Relaxed structures: SnBiSe3

Films of SnBiSe3 with (010) faces were cut to different thicknesses. Each has the bulk's composition, and bare surfaces. Indices refer to the conventional cell of the ordered crystal (P21/m). The in-plane lattice was held at the bulk's, and all atoms relaxed.

SnBiSe3 (P21/m), relaxed in PBEsol:
{"group": "P2_1/m", "cell": {"a": 6.814, "b": 4.026, "c": 10.384, "beta": 98.11}, "sites": [["Bi", "2e", 0.1473, 0.75, 0.145], ["Se", "2e", 0.0557, 0.25, 0.3485], ["Se", "2e", 0.2541, 0.25, 0.9753], ["Se", "2e", 0.4572, 0.25, 0.6704], ["Sn", "2e", 0.2718, 0.75, 0.5148]]}

The (010) surface of SnBiSe3 (P21/m), 4.0 Å film, relaxed in r2SCAN:
10
Lattice="10.6099 -0.1218 0 -1.0545 6.8421 0 0 0 15.0146" pbc="T T F"
Se 3.445 3.467 6.087
Bi 1.394 0.834 6.597
Se -0.779 5.181 6.558
Se 6.182 6.627 6.63
Sn 5.115 1.678 7.122
Sn 4.44 5.042 7.893
Se 3.373 0.093 8.384
Bi 8.161 5.887 8.418
Se 10.335 1.54 8.457
Se 6.11 3.253 8.928

The (010) surface of SnBiSe3 (P21/m), 4.0 Å film, relaxed in PBEsol:
10
Lattice="10.3838 -0.005 0 -0.9579 6.7469 0 0 0 15.0146" pbc="T T F"
Se 3.265 3.456 6.149
Se 6.096 6.551 6.517
Bi 1.405 0.844 6.639
Se -0.559 5.033 6.675
Sn 5.044 1.713 7.12
Sn 4.382 5.029 7.895
Se 9.985 1.709 8.34
Bi 8.021 5.898 8.376
Se 3.33 0.191 8.498
Se 6.161 3.286 8.866

The (010) surface of SnBiSe3 (P21/m), 6.0 Å film, relaxed in r2SCAN:
15
Lattice="10.6099 -0.1218 0 -1.0545 6.8421 0 0 0 17.0293" pbc="T T F"
Sn 5.9 2.245 6.235
Se 9.382 5.193 6.433
Se 5.217 6.492 6.536
Bi 1.502 0.509 6.553
Se 3.465 3.19 6.594
Se 0.112 1.846 8.515
Se 6.777 3.434 8.515
Sn 4.272 4.861 8.515
Bi 7.886 6.158 8.515
Se 2.231 6.707 8.515
Se 3.465 3.19 10.435
Bi 1.502 0.509 10.476
Se 5.217 6.492 10.494
Se 9.382 5.193 10.596
Sn 5.9 2.245 10.795

The (010) surface of SnBiSe3 (P21/m), 6.0 Å film, relaxed in PBEsol:
15
Lattice="10.3838 -0.005 0 -0.9579 6.7469 0 0 0 17.0293" pbc="T T F"
Sn 5.807 2.251 6.252
Se 9.326 5.183 6.491
Se 5.221 6.404 6.545
Bi 1.441 0.582 6.584
Se 3.359 3.187 6.567
Se 3.331 0.078 8.515
Se -0.014 1.898 8.515
Se 6.719 3.419 8.515
Sn 4.184 4.803 8.515
Bi 7.743 6.176 8.515
Bi 1.441 0.582 10.445
Se 3.359 3.187 10.463
Se 9.326 5.183 10.538
Se 5.221 6.404 10.485
Sn 5.807 2.251 10.777

The (010) surface of SnBiSe3 (P21/m), 8.1 Å film, relaxed in r2SCAN:
20
Lattice="10.6099 -0.1218 0 -1.0545 6.8421 0 0 0 19.0439" pbc="T T F"
Bi 1.143 -0.008 6.414
Sn 4.805 1.351 6.405
Se 2.658 3.149 6.519
Se 9.653 4.32 6.764
Se 5.835 5.938 6.931
Se 9.986 1.019 8.056
Sn 4.066 4.519 8.071
Se 2.29 6.677 8.117
Se 6.123 2.622 8.464
Bi 7.973 5.347 8.65
Bi 1.582 1.373 10.394
Se 3.432 4.098 10.58
Se 7.265 0.044 10.927
Sn 5.489 2.201 10.973
Se -0.43 5.701 10.987
Se 3.72 0.783 12.113
Se -0.098 2.4 12.279
Se 6.897 3.572 12.525
Sn 4.75 5.369 12.639
Bi 8.412 6.728 12.63

The (010) surface of SnBiSe3 (P21/m), 8.1 Å film, relaxed in PBEsol:
20
Lattice="10.3838 -0.005 0 -0.9579 6.7469 0 0 0 19.0439" pbc="T T F"
Sn 4.954 1.461 6.412
Se 2.658 3.177 6.449
Bi 1.263 0.131 6.495
Se 5.851 5.879 6.809
Se -0.574 4.404 6.937
Sn 4.047 4.538 8.043
Se 9.79 1.21 8.085
Se 3.451 0.056 8.184
Se 6.153 2.735 8.528
Bi 7.945 5.383 8.641
Bi 1.481 1.359 10.403
Se 3.273 4.007 10.516
Se 5.975 6.686 10.86
Sn 5.379 2.204 11.001
Se -0.364 5.532 10.958
Se 10 2.338 12.107
Se 3.575 0.863 12.235
Bi 8.163 6.611 12.549
Se 6.768 3.565 12.594
Sn 4.472 5.281 12.632
